Relaxed structures: Ta2W2MoN5

One point defect at a time was put into Ta2W2MoN5: N vacancy (site 4 of 5); Ta vacancy (site 1 of 2). The perfect cell has 40 atoms. Its lattice was held, and the atoms relaxed.

A neutral N vacancy (site 4 of 5) in Ta2W2MoN5 (P3m1), 40-atom cell, relaxed in PBEsol (VASP):
{"group": "P3m1", "cell": {"a": 5.771, "c": 14.273}, "sites": [["Mo", "1c", "2/3", "1/3", 0.4995], ["Mo", "3d", 0.1666, 0.3332, 0.4994], ["N", "1a", 0, 0, 0.2044], ["N", "1a", 0, 0, 0.4057], ["N", "1a", 0, 0, 0.8009], ["N", "1a", 0, 0, 0.9991], ["N", "3d", 0.0005, 0.5003, 0.2018], ["N", "3d", 0.0011, 0.5006, 0.9984], ["N", "3d", 0.0016, 0.5008, 0.5979], ["N", "3d", 0.5002, 0.0004, 0.8025], ["N", "3d", 0.5024, 0.0048, 0.3964], ["Ta", "1c", "2/3", "1/3", 0.1007], ["Ta", "1c", "2/3", "1/3", 0.6982], ["Ta", "3d", 0.1664, 0.3328, 0.6976], ["Ta", "3d", 0.1667, 0.3334, 0.1009], ["W", "1c", "2/3", "1/3", 0.3013], ["W", "1c", "2/3", "1/3", 0.9], ["W", "3d", 0.166, 0.332, 0.8991], ["W", "3d", 0.1677, 0.3354, 0.3028]]}

A neutral Ta vacancy (site 1 of 2) in Ta2W2MoN5 (P3m1), 40-atom cell, relaxed in PBEsol (VASP):
{"group": "P3m1", "cell": {"a": 5.771, "c": 14.273}, "sites": [["Mo", "1a", 0, 0, 0.4967], ["Mo", "3d", 0.0002, 0.5001, 0.4998], ["N", "1b", "1/3", "2/3", 0.0006], ["N", "1b", "1/3", "2/3", 0.2001], ["N", "1b", "1/3", "2/3", 0.397], ["N", "1b", "1/3", "2/3", 0.5995], ["N", "1b", "1/3", "2/3", 0.8035], ["N", "3d", 0.3314, 0.1657, 0.3966], ["N", "3d", 0.3326, 0.1663, 0.8027], ["N", "3d", 0.334, 0.167, 0.5998], ["N", "3d", 0.3366, 0.1683, 0.9942], ["N", "3d", 0.3369, 0.1684, 0.2059], ["Ta", "1a", 0, 0, 0.699], ["Ta", "3d", 0.5003, 0.0006, 0.6994], ["Ta", "3d", 0.502, 0.0041, 0.1009], ["W", "1a", 0, 0, 0.2948], ["W", "1a", 0, 0, 0.9054], ["W", "3d", 0.5022, 0.0043, 0.301], ["W", "3d", 0.5023, 0.0046, 0.9006]]}
